Trigonal MoNiP2 from first principles

This crystal was built from CrNiP2 (P-3m1; itself made from CrAs by substitution) by replacing Cr by Mo.

How was it computed?
PBEsol: plane-wave DFT (VASP), gave the structure
PET-OMat-S: machine-learned potential, relaxed for itself

Computing times, on virtual CPUs of a shared server
Method | k-points | One run
PBEsol (VASP) | 13×13×7 | 68 s on 1 CPU
PET-OMat-S | n/a | under 1 s on 1 CPU
One run is the wall time to compute the 4-atom cell from scratch, at fixed geometry with those k-points, plus any analysis of its bands, orbitals and charges, which differs between methods.

The density of states is a broadened average over interpolated bands, and can be 20% or more from the value at the Fermi level itself. In a related crystal, the mean Fermi velocity still moved on a denser k-mesh. The properties listed below are for a state with no moment on Ni. The formation energy's elemental references include orthorhombic P. The Fermi velocity is from interpolated bands, which at times puts it 10 to 20% too low.

Where are the atoms?
The crystal is trigonal (P-3m1). Its primitive cell in JSON:
{"lattice_angstrom": [[3.31, 0.0, 0.0], [-1.655, 2.8665, 0.0], [0.0, 0.0, 5.5335]], "species": ["P", "P", "Mo", "Ni"], "fractional": [[0.3333, 0.6667, 0.282], [0.6667, 0.3333, 0.718], [0.0, 0.0, 0.0], [0.0, 0.0, 0.5]]}

What does the calculation predict?
Formation energy (eV/atom): PBEsol gives −0.631, PET-OMat-S gives −0.532
Volume per atom (Å³): PBEsol gives 13.13, PET-OMat-S gives 13.54
Bulk modulus (GPa): PET-OMat-S gives 187
Density of states at E_F (states/eV per atom): PBEsol gives 0.27
Mean Fermi velocity (10⁵ m/s): PBEsol gives 4.7

It has no band gap in PBEsol, and the states at the Fermi level are mainly Mo d and Ni d.

What is known of its stability?
At 0 K, PET-OMat-S finds no imaginary vibration in a supercell of 16 atoms.